Relaxed structures: Zr3Co2Cu

In Zr3Co2Cu, every Co atom was replaced by Ni, Rh or Ir. Each began in the structure of Zr3Co2Cu, and the atoms and the lattice relaxed within its symmetry.

Zr3Ni2Cu (P4/mmm), unstable to distortion according to a learned potential, relaxed in PBEsol (GPAW):
{"group": "P4/mmm", "cell": {"a": 3.211, "c": 9.402}, "sites": [["Cu", "1d", 0.5, 0.5, 0.5], ["Ni", "2h", 0.5, 0.5, 0.163], ["Zr", "1a", 0, 0, 0], ["Zr", "2g", 0, 0, 0.327]]}

Zr3Rh2Cu (P4/mmm), relaxed in PBEsol (GPAW):
{"group": "P4/mmm", "cell": {"a": 3.281, "c": 9.532}, "sites": [["Cu", "1d", 0.5, 0.5, 0.5], ["Rh", "2h", 0.5, 0.5, 0.167], ["Zr", "1a", 0, 0, 0], ["Zr", "2g", 0, 0, 0.3339]]}

Zr3Ir2Cu (P4/mmm), unstable to distortion according to a learned potential, relaxed in PBEsol (GPAW):
{"group": "P4/mmm", "cell": {"a": 3.301, "c": 9.471}, "sites": [["Cu", "1d", 0.5, 0.5, 0.5], ["Ir", "2h", 0.5, 0.5, 0.1679], ["Zr", "1a", 0, 0, 0], ["Zr", "2g", 0, 0, 0.3333]]}

Zr3Ir2Cu (P4/mmm), held on the lattice of Zr3Co2Cu, relaxed in r2SCAN (VASP):
{"group": "P4/mmm", "cell": {"a": 3.199, "c": 9.542}, "sites": [["Cu", "1d", 0.5, 0.5, 0.5], ["Ir", "2h", 0.5, 0.5, 0.1677], ["Zr", "1a", 0, 0, 0], ["Zr", "2g", 0, 0, 0.3376]]}

Zr3Ir2Cu (P4/mmm), held on the lattice of Zr3Co2Cu, relaxed in PBEsol (GPAW):
{"group": "P4/mmm", "cell": {"a": 3.174, "c": 9.45}, "sites": [["Cu", "1d", 0.5, 0.5, 0.5], ["Ir", "2h", 0.5, 0.5, 0.1678], ["Zr", "1a", 0, 0, 0], ["Zr", "2g", 0, 0, 0.3372]]}
